Relaxed structures: Bi4Se3

Biaxial strain was applied to Bi4Se3 in the (10-10) plane. Positive strain is tensile. The atoms and the rest of the lattice relaxed, so that the only stress is the imposed one.

Bi4Se3 (R-3m), relaxed in vdW-DF3-opt1 (Quantum ESPRESSO):
{"group": "R-3m", "cell": {"a": 4.28, "c": 39.693}, "sites": [["Bi", "6c", 0, 0, 0.1448], ["Bi", "6c", 0, 0, 0.2871], ["Se", "3a", 0, 0, 0], ["Se", "6c", 0, 0, 0.4179]]}

Bi4Se3 (R-3m), -2% biaxial strain in the (10-10) plane, relaxed in r2SCAN+D3(BJ) (our DFT code):
{"group": "C2/m", "cell": {"a": 7.521, "b": 4.183, "c": 13.509, "beta": 99.57}, "sites": [["Bi", "4i", 0.1448, 0, 0.4357], ["Bi", "4i", 0.2123, 0.5, 0.1376], ["Se", "2a", 0, 0, 0], ["Se", "4i", 0.0844, 0.5, 0.7504]]}

Bi4Se3 (R-3m), -2% biaxial strain in the (10-10) plane, relaxed in rVV10 (our DFT code):
{"group": "C2/m", "cell": {"a": 7.702, "b": 4.277, "c": 13.459, "beta": 99.94}, "sites": [["Bi", "4i", 0.1437, 0, 0.4341], ["Bi", "4i", 0.213, 0.5, 0.1396], ["Se", "2a", 0, 0, 0], ["Se", "4i", 0.0821, 0.5, 0.7458]]}

Bi4Se3 (R-3m), -2% biaxial strain in the (10-10) plane, relaxed in HSE06+D3(BJ) (our DFT code):
{"group": "C2/m", "cell": {"a": 7.431, "b": 4.13, "c": 12.996, "beta": 99.86}, "sites": [["Bi", "4i", 0.1446, 0, 0.4337], ["Bi", "4i", 0.2135, 0.5, 0.14], ["Se", "2a", 0, 0, 0], ["Se", "4i", 0.0816, 0.5, 0.7442]]}

Bi4Se3 (R-3m), -1% biaxial strain in the (10-10) plane, relaxed in r2SCAN+D3(BJ) (our DFT code):
{"group": "C2/m", "cell": {"a": 7.452, "b": 4.225, "c": 13.663, "beta": 99.93}, "sites": [["Bi", "4i", 0.1455, 0, 0.4365], ["Bi", "4i", 0.2122, 0.5, 0.1372], ["Se", "2a", 0, 0, 0], ["Se", "4i", 0.0844, 0.5, 0.7517]]}

Bi4Se3 (R-3m), -1% biaxial strain in the (10-10) plane, relaxed in rVV10 (our DFT code):
{"group": "C2/m", "cell": {"a": 7.631, "b": 4.321, "c": 13.61, "beta": 100.25}, "sites": [["Bi", "4i", 0.1442, 0, 0.4347], ["Bi", "4i", 0.213, 0.5, 0.1392], ["Se", "2a", 0, 0, 0], ["Se", "4i", 0.0824, 0.5, 0.7469]]}

Bi4Se3 (R-3m), -1% biaxial strain in the (10-10) plane, relaxed in HSE06+D3(BJ) (our DFT code):
{"group": "C2/m", "cell": {"a": 7.365, "b": 4.172, "c": 13.147, "beta": 100.26}, "sites": [["Bi", "4i", 0.1446, 0, 0.4342], ["Bi", "4i", 0.2135, 0.5, 0.1396], ["Se", "2a", 0, 0, 0], ["Se", "4i", 0.0814, 0.5, 0.7453]]}

Bi4Se3 (R-3m), +1% biaxial strain in the (10-10) plane, relaxed in r2SCAN+D3(BJ) (our DFT code):
{"group": "C2/m", "cell": {"a": 7.333, "b": 4.311, "c": 13.967, "beta": 100.65}, "sites": [["Bi", "4i", 0.1459, 0, 0.4375], ["Bi", "4i", 0.2122, 0.5, 0.1356], ["Se", "2a", 0, 0, 0], ["Se", "4i", 0.0844, 0.5, 0.7552]]}

Bi4Se3 (R-3m), +1% biaxial strain in the (10-10) plane, relaxed in rVV10 (our DFT code):
{"group": "C2/m", "cell": {"a": 7.481, "b": 4.408, "c": 13.912, "beta": 100.93}, "sites": [["Bi", "4i", 0.146, 0, 0.4356], ["Bi", "4i", 0.2131, 0.5, 0.1382], ["Se", "2a", 0, 0, 0], ["Se", "4i", 0.0827, 0.5, 0.7494]]}

Bi4Se3 (R-3m), +1% biaxial strain in the (10-10) plane, relaxed in HSE06+D3(BJ) (our DFT code):
{"group": "C2/m", "cell": {"a": 7.24, "b": 4.257, "c": 13.436, "beta": 100.91}, "sites": [["Bi", "4i", 0.145, 0, 0.4352], ["Bi", "4i", 0.2129, 0.5, 0.1387], ["Se", "2a", 0, 0, 0], ["Se", "4i", 0.0823, 0.5, 0.7478]]}

Bi4Se3 (R-3m), +2% biaxial strain in the (10-10) plane, relaxed in r2SCAN+D3(BJ) (our DFT code):
{"group": "C2/m", "cell": {"a": 7.252, "b": 4.353, "c": 14.127, "beta": 101.19}, "sites": [["Bi", "4i", 0.1463, 0, 0.4377], ["Bi", "4i", 0.2129, 0.5, 0.1348], ["Se", "2a", 0, 0, 0], ["Se", "4i", 0.0838, 0.5, 0.7569]]}

Bi4Se3 (R-3m), +2% biaxial strain in the (10-10) plane, relaxed in rVV10 (our DFT code):
{"group": "C2/m", "cell": {"a": 7.412, "b": 4.452, "c": 14.064, "beta": 101.29}, "sites": [["Bi", "4i", 0.1463, 0, 0.4361], ["Bi", "4i", 0.2133, 0.5, 0.1377], ["Se", "2a", 0, 0, 0], ["Se", "4i", 0.0829, 0.5, 0.7508]]}

Bi4Se3 (R-3m), +2% biaxial strain in the (10-10) plane, relaxed in vdW-DF3-opt1 (Quantum ESPRESSO):
{"group": "C2/m", "cell": {"a": 7.263, "b": 4.366, "c": 13.754, "beta": 101.39}, "sites": [["Bi", "4i", 0.1459, 0, 0.4351], ["Bi", "4i", 0.2133, 0.5, 0.1377], ["Se", "2a", 0, 0, 0], ["Se", "4i", 0.0824, 0.5, 0.7492]]}

Bi4Se3 (R-3m), +2% biaxial strain in the (10-10) plane, relaxed in HSE06+D3(BJ) (our DFT code):
{"group": "C2/m", "cell": {"a": 7.156, "b": 4.299, "c": 13.588, "beta": 101.37}, "sites": [["Bi", "4i", 0.1456, 0, 0.4353], ["Bi", "4i", 0.2131, 0.5, 0.1381], ["Se", "2a", 0, 0, 0], ["Se", "4i", 0.0824, 0.5, 0.7491]]}

Bi4Se3 (R-3m), +2% biaxial strain in the (10-10) plane, other dimensions held, relaxed in r2SCAN+D3(BJ) (our DFT code):
{"group": "C2/m", "cell": {"a": 7.392, "b": 4.353, "c": 14.084, "beta": 100.08}, "sites": [["Bi", "4i", 0.1474, 0, 0.4387], ["Bi", "4i", 0.2098, 0.5, 0.1341], ["Se", "2a", 0, 0, 0], ["Se", "4i", 0.0893, 0.5, 0.7588]]}

Bi4Se3 (R-3m), +2% biaxial strain in the (10-10) plane, other dimensions held, relaxed in rVV10 (our DFT code):
{"group": "C2/m", "cell": {"a": 7.559, "b": 4.452, "c": 14.028, "beta": 100.35}, "sites": [["Bi", "4i", 0.1473, 0, 0.437], ["Bi", "4i", 0.2112, 0.5, 0.1371], ["Se", "2a", 0, 0, 0], ["Se", "4i", 0.087, 0.5, 0.7527]]}

Bi4Se3 (R-3m), +2% biaxial strain in the (10-10) plane, other dimensions held, relaxed in HSE06+D3(BJ) (our DFT code):
{"group": "C2/m", "cell": {"a": 7.3, "b": 4.299, "c": 13.549, "beta": 100.35}, "sites": [["Bi", "4i", 0.1465, 0, 0.4363], ["Bi", "4i", 0.2111, 0.5, 0.1375], ["Se", "2a", 0, 0, 0], ["Se", "4i", 0.0866, 0.5, 0.7511]]}
